Computed properties of Ba2SrZr3O9 (Pmm2)

Ba2SrZr3O9 was built from Ba2SrTi3O9 (Pmm2; itself made from BaTiO3 by substitution) by replacing Ti by Zr.

How was it computed?
The DFT code relaxed the cell in PBE, with the DFT code's soft PAW datasets, plane waves to 420 eV, Gaussian smearing of 0.1 eV. That geometry also served for r2SCAN. A copy was also relaxed with the machine-learned potential SevenNet-l3i5.

Computing times, on virtual CPUs of a shared Intel Xeon (Granite Rapids) server
Method | k-points | One run
PBE | 7×3×7 | 82 s on 1 CPU
r2SCAN | 7×3×7 | 5.8 min on 2 CPUs
SevenNet-l3i5 | n/a | 1.3 s on 1 CPU
One run is the wall time to compute the 15-atom cell from scratch, at fixed geometry with those k-points, plus any analysis of its bands, orbitals and charges, which differs between methods.

Where are the atoms?
{"space_group": "Pmm2 (No. 25)", "abc_angstrom": [4.208, 12.619, 4.218], "angles": [90, 90, 90], "sites": [["O", "2h", 0.5, 0.1618, 0.9409], ["O", "1a", 0, 0, 0.9541], ["O", "2g", 0, 0.1628, 0.432], ["O", "2g", 0, 0.3323, 0.9326], ["O", "1d", 0.5, 0.5, 0.9306], ["O", "1b", 0, 0.5, 0.4293], ["Zr", "2g", 0, 0.1641, 0.9214], ["Zr", "1b", 0, 0.5, 0.9267], ["Sr", "1c", 0.5, 0, 0.3803], ["Ba", "2h", 0.5, 0.3319, 0.4227]]}

What does the calculation predict?
Property | PBE | SevenNet-l3i5 | r2SCAN
Band gap (eV) | 3.22 | n/a | 3.73
Formation energy (eV/atom) | −3.270 | −3.219 | n/a
Volume per atom (Å³) | 14.93 | 15.23 | n/a
Bulk modulus (GPa) | n/a | 143 | n/a

In PBE the gap is indirect.

What is known of its stability?
At 0 K, SevenNet-l3i5 finds it unstable, with imaginary vibration in a supercell of 60 atoms (down to 101i cm⁻¹).